Tetragonal Co2TeO6 from first principles

The starting structure is that of Cr2TeO6 (P42/mnm), with Cr replaced by Co.

VASP relaxed the atoms and the lattice in PBE+U, with PBE PAW potentials (O, Co, Te), a 520 eV cutoff, Gaussian smearing of 0.05 eV, U = 3.32 eV on Co d and 5×5×3 k-points along the computed cell's own vectors. r2SCAN was run once at that geometry, with no U, from the same starting spins. The spins are collinear and spin–orbit coupling is left out, so no moment has an orbital part. An atom's moment is the part within a sphere round it, so the atoms' moments needn't add up to the cell's. In a test, such moments on V to Ni lay typically 0.2 to 0.4 μB from measured ordered moments. In a test, a search of spin orders like the one below ended with antiparallel spins for three in four known antiferromagnets, and with parallel ones for seven in eight ferromagnets.

Computing times, on virtual CPUs of a shared server
Method | k-points | Work | Runs | Total CPU time
PBE+U (VASP) | 5×5×3 | 1 cell of 18 atoms, relaxed | 14 | 58 min
r2SCAN (VASP) | 5×5×3 | 1 cell of 18 atoms, fixed geometry | 1 | 11 min
A total includes any relaxation, mostly from another method's geometry, and further runs for band edges, spin states, other properties or references, whose cells and meshes can differ.

The PBE+U formation energy is against the pure elements, each relaxed by the same method but with no U on Co. It includes the fitted corrections of Wang et al. (2021) that the Materials Project uses: −0.687 eV for each O and −1.638 eV for each Co. In a test on known compounds, such values lay typically 0.05 eV per atom from measured enthalpies, and over 0.18 in one case of ten. It doesn't show whether the crystal is stable against other compounds.

The crystal is tetragonal (P42/mnm). Its 18-atom cell in fractional coordinates:
a, b, c = 4.569, 4.569, 9.22 Å; α, β, γ = 90°, 90°, 90°
O 0.6984 0.3016 0
O 0.1984 0.1984 0.5
O 0.8016 0.8016 0.5
O 0.3016 0.6984 0
O 0.3033 0.6967 0.6642
O 0.6967 0.3033 0.6642
O 0.3033 0.6967 0.3358
O 0.1967 0.1967 0.1642
O 0.8033 0.8033 0.1642
O 0.8033 0.8033 0.8358
O 0.6967 0.3033 0.3358
O 0.1967 0.1967 0.8358
Co 0 0 0.3324
Co 0.5 0.5 0.1676
Co 0.5 0.5 0.8324
Co 0 0 0.6676
Te 0 0 0
Te 0.5 0.5 0.5

Spin moments in μB, in the same order of atoms:
PBE+U: 0.00 0.00 0.00 0.00 −0.01 −0.01 0.01 −0.01 −0.01 0.01 0.01 0.01 3.05 −3.05 3.05 −3.05 0.00 0.00
r2SCAN: 0.00 0.00 0.00 0.00 −0.02 −0.02 0.02 −0.02 −0.02 0.02 0.02 0.02 2.98 −2.98 2.98 −2.98 0.00 0.00

Net spin moment of the 18-atom cell: PBE+U gives 0.00 μB, r2SCAN gives 0.00 μB
Formation energy: PBE+U gives −1.362 eV/atom
Volume: PBE+U gives 10.69 Å³ per atom

In PBE+U the state given has antiparallel spins that cancel, and a gap at the computed k-points. Its spins started with sizes of 4 μB on Co. The crystal was first relaxed from a start with parallel spins, and two other patterns of signs were then tried at that geometry. The lower lay 126 meV per atom of Co below the first state, so it was relaxed in its turn and is the one given. The first had parallel spins, with a net moment of 16.00 μB for this cell. An order that wasn't tried may lie lower. The same was done from low starting moments on Co, which ended 23 meV per atom higher, with no moment on Co. The relaxation kept the symmetry of the atoms and their starting spins. Any distortions of under 0.02 Å were then averaged out.